Relaxed structures: TiMoSSe3

In TiMoSSe3, one Ti atom in 6 was replaced by V or Sb. All runs used one cell of 36 atoms, in which the atoms and the lattice relaxed.

TiMoSSe3 (P-6m2), relaxed in r2SCAN+D3(BJ) (VASP):
{"group": "P-6m2", "cell": {"a": 3.353, "c": 25.307}, "sites": [["Mo", "1a", 0, 0, 0], ["Mo", "1b", 0, 0, 0.5], ["S", "2g", 0, 0, 0.1867], ["Se", "2g", 0, 0, 0.3097], ["Se", "2i", "2/3", "1/3", 0.0648], ["Se", "2i", "2/3", "1/3", 0.4352], ["Ti", "2i", "2/3", "1/3", 0.2433]]}

TiMoSSe3 (P-6m2), relaxed in rev-vdW-DF2 (VASP):
{"group": "P-6m2", "cell": {"a": 3.35, "c": 25.276}, "sites": [["Mo", "1a", 0, 0, 0], ["Mo", "1b", 0, 0, 0.5], ["S", "2g", 0, 0, 0.1862], ["Se", "2g", 0, 0, 0.3105], ["Se", "2i", "2/3", "1/3", 0.0656], ["Se", "2i", "2/3", "1/3", 0.4344], ["Ti", "2i", "2/3", "1/3", 0.2431]]}

V substituting for Ti in TiMoSSe3 (P-6m2), 1 in 6, spin-polarized, relaxed in r2SCAN+D3(BJ) (VASP):
{"group": "P31m", "cell": {"a": 5.789, "c": 25.249}, "sites": [["Mo", "3c", 0, 0.6667, 0.4988], ["Mo", "3c", 0, 0.6667, 0.001], ["S", "3c", 0, 0.6667, 0.8137], ["S", "3c", 0, 0.6775, 0.1873], ["Se", "1a", 0, 0, 0.066], ["Se", "1a", 0, 0, 0.4339], ["Se", "1a", 0, 0, 0.5639], ["Se", "1a", 0, 0, 0.936], ["Se", "2b", "1/3", "2/3", 0.066], ["Se", "2b", "1/3", "2/3", 0.4338], ["Se", "2b", "1/3", "2/3", 0.5639], ["Se", "2b", "1/3", "2/3", 0.936], ["Se", "3c", 0, 0.6667, 0.6902], ["Se", "3c", 0, 0.6716, 0.3091], ["Ti", "1a", 0, 0, 0.7568], ["Ti", "2b", "1/3", "2/3", 0.242], ["Ti", "2b", "1/3", "2/3", 0.7568], ["V", "1a", 0, 0, 0.2458]]}

V substituting for Ti in TiMoSSe3 (P-6m2), 1 in 6, spin-polarized, relaxed in rev-vdW-DF2 (VASP):
{"group": "P31m", "cell": {"a": 5.782, "c": 25.241}, "sites": [["Mo", "3c", 0, 0.6667, 0.499], ["Mo", "3c", 0, 0.6667, 0.0009], ["S", "3c", 0, 0.6667, 0.8142], ["S", "3c", 0, 0.6785, 0.1868], ["Se", "1a", 0, 0, 0.0668], ["Se", "1a", 0, 0, 0.4332], ["Se", "1a", 0, 0, 0.5649], ["Se", "1a", 0, 0, 0.935], ["Se", "2b", "1/3", "2/3", 0.0668], ["Se", "2b", "1/3", "2/3", 0.4331], ["Se", "2b", "1/3", "2/3", 0.5649], ["Se", "2b", "1/3", "2/3", 0.935], ["Se", "3c", 0, 0.6667, 0.6894], ["Se", "3c", 0, 0.6724, 0.3098], ["Ti", "1a", 0, 0, 0.7571], ["Ti", "2b", "1/3", "2/3", 0.2417], ["Ti", "2b", "1/3", "2/3", 0.7571], ["V", "1a", 0, 0, 0.2454]]}

Sb substituting for Ti in TiMoSSe3 (P-6m2), 1 in 6, relaxed in r2SCAN+D3(BJ) (VASP):
{"group": "P31m", "cell": {"a": 5.847, "c": 25.382}, "sites": [["Mo", "3c", 0, 0.6667, 0.9985], ["Mo", "3c", 0, 0.6669, 0.5017], ["S", "3c", 0, 0.6438, 0.1833], ["S", "3c", 0, 0.6667, 0.8132], ["Sb", "1a", 0, 0, 0.2495], ["Se", "1a", 0, 0, 0.063], ["Se", "1a", 0, 0, 0.4371], ["Se", "1a", 0, 0, 0.566], ["Se", "1a", 0, 0, 0.9343], ["Se", "2b", "1/3", "2/3", 0.0628], ["Se", "2b", "1/3", "2/3", 0.4376], ["Se", "2b", "1/3", "2/3", 0.566], ["Se", "2b", "1/3", "2/3", 0.9343], ["Se", "3c", 0, 0.6266, 0.3114], ["Se", "3c", 0, 0.6667, 0.691], ["Ti", "1a", 0, 0, 0.7569], ["Ti", "2b", "1/3", "2/3", 0.2403], ["Ti", "2b", "1/3", "2/3", 0.7569]]}

Sb substituting for Ti in TiMoSSe3 (P-6m2), 1 in 6, relaxed in rev-vdW-DF2 (VASP):
{"group": "P31m", "cell": {"a": 5.847, "c": 25.378}, "sites": [["Mo", "3c", 0, 0.6668, 0.9978], ["Mo", "3c", 0, 0.667, 0.503], ["S", "3c", 0, 0.6417, 0.1818], ["S", "3c", 0, 0.6666, 0.8134], ["Sb", "1a", 0, 0, 0.2521], ["Se", "1a", 0, 0, 0.063], ["Se", "1a", 0, 0, 0.4375], ["Se", "1a", 0, 0, 0.568], ["Se", "1a", 0, 0, 0.9329], ["Se", "2b", "1/3", "2/3", 0.0628], ["Se", "2b", "1/3", "2/3", 0.4381], ["Se", "2b", "1/3", "2/3", 0.568], ["Se", "2b", "1/3", "2/3", 0.9329], ["Se", "3c", 0, 0.615, 0.3122], ["Se", "3c", 0, 0.6667, 0.6902], ["Ti", "1a", 0, 0, 0.7571], ["Ti", "2b", "1/3", "2/3", 0.238], ["Ti", "2b", "1/3", "2/3", 0.7571]]}
